Relaxed structures: CoCu2Al2

In CoCu2Al2, every Cu atom was replaced by Rh, Ir or Au. Each began in the structure of CoCu2Al2, and the atoms and the lattice relaxed within its symmetry.

CoCu2Al2 (I4/mmm), spin-polarized, relaxed in PBEsol (Quantum ESPRESSO):
{"group": "I4/mmm", "cell": {"a": 2.694, "c": 17.562}, "sites": [["Al", "4e", 0, 0, 0.3119], ["Co", "2b", 0, 0, 0.5], ["Cu", "4e", 0, 0, 0.0912]]}

CoAu2Al2 (I4/mmm), held on the lattice of CoCu2Al2, spin-polarized, relaxed in PBEsol (Quantum ESPRESSO):
{"group": "I4/mmm", "cell": {"a": 2.694, "c": 17.562}, "sites": [["Al", "4e", 0, 0, 0.3014], ["Au", "4e", 0, 0, 0.098], ["Co", "2b", 0, 0, 0.5]]}
